Relaxed structures: PtNi4CuAl6

A uniaxial stress strained PtNi4CuAl6 along [010]. Positive strain is tensile. Indices refer to the conventional cell of the ordered crystal (Pm). The atoms and the rest of the lattice relaxed, so that the only stress is the imposed one.

PtNi4CuAl6 (Pm), +0.5% uniaxial strain along [010], relaxed in PBEsol (VASP):
{"group": "Pm", "cell": {"a": 6.504, "b": 2.935, "c": 8.213, "beta": 108.75}, "sites": [["Al", "1b", 0.3361, 0.5, 0.5896], ["Al", "1b", 0.3487, 0.5, 0.0811], ["Al", "1b", 0.6501, 0.5, 0.9105], ["Al", "1b", 0.6738, 0.5, 0.4187], ["Al", "1b", 0.9926, 0.5, 0.2599], ["Al", "1b", 0.9977, 0.5, 0.7393], ["Cu", "1a", 0.334, 0, 0.335], ["Ni", "1a", 0.0047, 0, 0.5017], ["Ni", "1a", 0.3257, 0, 0.8308], ["Ni", "1a", 0.6688, 0, 0.6647], ["Ni", "1a", 0.6691, 0, 0.1675], ["Pt", "1a", 0.9986, 0, 0.0012]]}

PtNi4CuAl6 (Pm), +1% uniaxial strain along [010], relaxed in PBEsol (VASP):
{"group": "Pm", "cell": {"a": 6.489, "b": 2.95, "c": 8.196, "beta": 108.71}, "sites": [["Al", "1b", 0.336, 0.5, 0.5895], ["Al", "1b", 0.3486, 0.5, 0.0812], ["Al", "1b", 0.6505, 0.5, 0.9106], ["Al", "1b", 0.6737, 0.5, 0.4187], ["Al", "1b", 0.9926, 0.5, 0.2597], ["Al", "1b", 0.9978, 0.5, 0.7394], ["Cu", "1a", 0.3339, 0, 0.335], ["Ni", "1a", 0.0045, 0, 0.5016], ["Ni", "1a", 0.3259, 0, 0.8308], ["Ni", "1a", 0.6688, 0, 0.6647], ["Ni", "1a", 0.6691, 0, 0.1676], ["Pt", "1a", 0.9987, 0, 0.0012]]}

PtNi4CuAl6 (Pm), +1.5% uniaxial strain along [010], relaxed in PBEsol (VASP):
{"group": "Pm", "cell": {"a": 6.475, "b": 2.964, "c": 8.178, "beta": 108.69}, "sites": [["Al", "1b", 0.3359, 0.5, 0.5893], ["Al", "1b", 0.3484, 0.5, 0.0813], ["Al", "1b", 0.6508, 0.5, 0.9107], ["Al", "1b", 0.6735, 0.5, 0.4187], ["Al", "1b", 0.9926, 0.5, 0.2596], ["Al", "1b", 0.9979, 0.5, 0.7395], ["Cu", "1a", 0.3339, 0, 0.3351], ["Ni", "1a", 0.0043, 0, 0.5015], ["Ni", "1a", 0.3261, 0, 0.8308], ["Ni", "1a", 0.6687, 0, 0.6647], ["Ni", "1a", 0.669, 0, 0.1676], ["Pt", "1a", 0.9988, 0, 0.0011]]}

PtNi4CuAl6 (Pm), +1.5% uniaxial strain along [010], other dimensions held, relaxed in PBEsol (VASP):
{"group": "Pm", "cell": {"a": 6.518, "b": 2.964, "c": 8.23, "beta": 108.8}, "sites": [["Al", "1b", 0.3359, 0.5, 0.5896], ["Al", "1b", 0.3482, 0.5, 0.0808], ["Al", "1b", 0.6509, 0.5, 0.9107], ["Al", "1b", 0.6739, 0.5, 0.4187], ["Al", "1b", 0.9922, 0.5, 0.2595], ["Al", "1b", 0.998, 0.5, 0.7397], ["Cu", "1a", 0.3339, 0, 0.335], ["Ni", "1a", 0.0045, 0, 0.5017], ["Ni", "1a", 0.3262, 0, 0.8309], ["Ni", "1a", 0.6687, 0, 0.1674], ["Ni", "1a", 0.6689, 0, 0.6645], ["Pt", "1a", 0.9987, 0, 0.0013]]}
